Relaxed structures: Al2PbZrO6

The Al and Zr atoms of Al2PbZrO6 were arranged in different patterns on the sites that they share. All patterns used one cell of 20 atoms with 6 of these sites, and the atoms and the lattice relaxed.

Al2PbZrO6 (R3), R3 order with 100% unlike pairs, relaxed in r2SCAN (VASP):
{"group": "R3", "cell": {"a": 5.27, "c": 13.44}, "sites": [["Al", "3a", 0, 0, 0.2822], ["Al", "3a", 0, 0, 0.7845], ["O", "9b", 0.0157, 0.4665, 0.0462], ["O", "9b", 0.0573, 0.7227, 0.8721], ["Pb", "3a", 0, 0, 0.0261], ["Zr", "3a", 0, 0, 0.4983]]}

Al2PbZrO6 (R3), R3 order with 100% unlike pairs, relaxed in PBEsol (VASP):
{"group": "R3", "cell": {"a": 5.265, "c": 13.43}, "sites": [["Al", "3a", 0, 0, 0.2821], ["Al", "3a", 0, 0, 0.7848], ["O", "9b", 0.0163, 0.466, 0.0462], ["O", "9b", 0.0554, 0.7212, 0.8719], ["Pb", "3a", 0, 0, 0.0266], ["Zr", "3a", 0, 0, 0.4981]]}

Al2PbZrO6 (R3), R3 order with 54% unlike pairs, relaxed in r2SCAN (VASP):
{"group": "R3", "cell": {"a": 5.251, "c": 27.784}, "sites": [["Al", "3a", 0, 0, 0.3901], ["Al", "3a", 0, 0, 0.642], ["Al", "3a", 0, 0, 0.736], ["Al", "3a", 0, 0, 0.896], ["O", "9b", 0.0024, 0.3924, 0.2709], ["O", "9b", 0.0058, 0.3251, 0.4341], ["O", "9b", 0.1282, 0.7826, 0.8616], ["O", "9b", 0.1285, 0.778, 0.3556], ["Pb", "3a", 0, 0, 0.0116], ["Pb", "3a", 0, 0, 0.5155], ["Zr", "3a", 0, 0, 0.1363], ["Zr", "3a", 0, 0, 0.2518]]}

Al2PbZrO6 (R3), R3 order with 54% unlike pairs, relaxed in PBEsol (VASP):
{"group": "R3", "cell": {"a": 5.248, "c": 27.707}, "sites": [["Al", "3a", 0, 0, 0.3906], ["Al", "3a", 0, 0, 0.642], ["Al", "3a", 0, 0, 0.7364], ["Al", "3a", 0, 0, 0.896], ["O", "9b", 0.0021, 0.3905, 0.2707], ["O", "9b", 0.0051, 0.3235, 0.4344], ["O", "9b", 0.1276, 0.7772, 0.3556], ["O", "9b", 0.1288, 0.7823, 0.8612], ["Pb", "3a", 0, 0, 0.0118], ["Pb", "3a", 0, 0, 0.5156], ["Zr", "3a", 0, 0, 0.1364], ["Zr", "3a", 0, 0, 0.2516]]}

Al2PbZrO6 (R3), R3 order with 50% unlike pairs, unstable to distortion according to a learned potential, relaxed in r2SCAN (VASP):
{"group": "R3", "cell": {"a": 5.268, "c": 28.352}, "sites": [["Al", "3a", 0, 0, 0.111], ["Al", "3a", 0, 0, 0.2579], ["Al", "3a", 0, 0, 0.7639], ["Al", "3a", 0, 0, 0.8585], ["O", "9b", 0.0111, 0.341, 0.7326], ["O", "9b", 0.0153, 0.3705, 0.5621], ["O", "9b", 0.0226, 0.5699, 0.4748], ["O", "9b", 0.0242, 0.5628, 0.9728], ["Pb", "3a", 0, 0, 0.4864], ["Pb", "3a", 0, 0, 0.9876], ["Zr", "3a", 0, 0, 0.3648], ["Zr", "3a", 0, 0, 0.5969]]}

Al2PbZrO6 (R3), R3 order with 50% unlike pairs, unstable to distortion according to a learned potential, relaxed in PBEsol (VASP):
{"group": "R3", "cell": {"a": 5.263, "c": 28.257}, "sites": [["Al", "3a", 0, 0, 0.1416], ["Al", "3a", 0, 0, 0.2365], ["Al", "3a", 0, 0, 0.7419], ["Al", "3a", 0, 0, 0.8898], ["O", "9b", 0.0032, 0.3233, 0.9344], ["O", "9b", 0.0358, 0.3491, 0.771], ["O", "9b", 0.1189, 0.7631, 0.8584], ["O", "9b", 0.1289, 0.7724, 0.3599], ["Pb", "3a", 0, 0, 0.0128], ["Pb", "3a", 0, 0, 0.5137], ["Zr", "3a", 0, 0, 0.403], ["Zr", "3a", 0, 0, 0.6352]]}

Al2PbZrO6 (R3), R3 order with 23% unlike pairs, unstable to distortion according to a learned potential, relaxed in r2SCAN (VASP):
{"group": "R3", "cell": {"a": 5.326, "c": 27.553}, "sites": [["Al", "3a", 0, 0, 0.1102], ["Al", "3a", 0, 0, 0.3627], ["Al", "3a", 0, 0, 0.7596], ["Al", "3a", 0, 0, 0.8547], ["O", "9b", 0.022, 0.5614, 0.4743], ["O", "9b", 0.0272, 0.3459, 0.0643], ["O", "9b", 0.0314, 0.5661, 0.9778], ["O", "9b", 0.0441, 0.3537, 0.5608], ["Pb", "3a", 0, 0, 0.4784], ["Pb", "3a", 0, 0, 0.9992], ["Zr", "3a", 0, 0, 0.251], ["Zr", "3a", 0, 0, 0.6063]]}

Al2PbZrO6 (R3), R3 order with 23% unlike pairs, unstable to distortion according to a learned potential, relaxed in PBEsol (VASP):
{"group": "R3", "cell": {"a": 5.318, "c": 27.505}, "sites": [["Al", "3a", 0, 0, 0.1452], ["Al", "3a", 0, 0, 0.2406], ["Al", "3a", 0, 0, 0.6372], ["Al", "3a", 0, 0, 0.8905], ["O", "9b", 0.0104, 0.3604, 0.269], ["O", "9b", 0.0197, 0.3764, 0.7722], ["O", "9b", 0.1264, 0.7711, 0.8589], ["O", "9b", 0.1316, 0.7675, 0.3555], ["Pb", "3a", 0, 0, 0.0015], ["Pb", "3a", 0, 0, 0.5216], ["Zr", "3a", 0, 0, 0.3941], ["Zr", "3a", 0, 0, 0.7487]]}
